Relaxed structures: LaLuO3

Biaxial strain was applied to LaLuO3 in the (0001) plane. Positive strain is tensile. Indices refer to the conventional cell of the ordered crystal (P3m1). The atoms and the rest of the lattice relaxed, so that the only stress is the imposed one.

LaLuO3 (P3m1), -1.6% biaxial strain in the (0001) plane, relaxed in PBEsol (VASP):
{"group": "P3m1", "cell": {"a": 3.669, "c": 5.963}, "sites": [["La", "1a", 0, 0, 0.774], ["Lu", "1c", "2/3", "1/3", 0.2655], ["O", "1a", 0, 0, 0.3301], ["O", "1b", "1/3", "2/3", 0.0061], ["O", "1c", "2/3", "1/3", 0.6242]]}

LaLuO3 (P3m1), -0.8% biaxial strain in the (0001) plane, relaxed in PBEsol (VASP):
{"group": "P3m1", "cell": {"a": 3.699, "c": 5.909}, "sites": [["La", "1a", 0, 0, 0.7745], ["Lu", "1c", "2/3", "1/3", 0.2658], ["O", "1a", 0, 0, 0.3286], ["O", "1b", "1/3", "2/3", 0.0052], ["O", "1c", "2/3", "1/3", 0.6258]]}

LaLuO3 (P3m1), +0.8% biaxial strain in the (0001) plane, relaxed in PBEsol (VASP):
{"group": "P3m1", "cell": {"a": 3.759, "c": 5.801}, "sites": [["La", "1a", 0, 0, 0.7755], ["Lu", "1c", "2/3", "1/3", 0.2659], ["O", "1a", 0, 0, 0.3258], ["O", "1b", "1/3", "2/3", 0.0038], ["O", "1c", "2/3", "1/3", 0.629]]}

LaLuO3 (P3m1), +1.6% biaxial strain in the (0001) plane, relaxed in PBEsol (VASP):
{"group": "P3m1", "cell": {"a": 3.789, "c": 5.747}, "sites": [["La", "1a", 0, 0, 0.776], ["Lu", "1c", "2/3", "1/3", 0.2657], ["O", "1a", 0, 0, 0.3243], ["O", "1b", "1/3", "2/3", 0.0033], ["O", "1c", "2/3", "1/3", 0.6307]]}

LaLuO3 (P3m1), +1.6% biaxial strain in the (0001) plane, other dimensions held, relaxed in PBEsol (VASP):
{"group": "P3m1", "cell": {"a": 3.789, "c": 5.855}, "sites": [["La", "1a", 0, 0, 0.7758], ["Lu", "1c", "2/3", "1/3", 0.2687], ["O", "1a", 0, 0, 0.3254], ["O", "1b", "1/3", "2/3", 0.0011], ["O", "1c", "2/3", "1/3", 0.629]]}
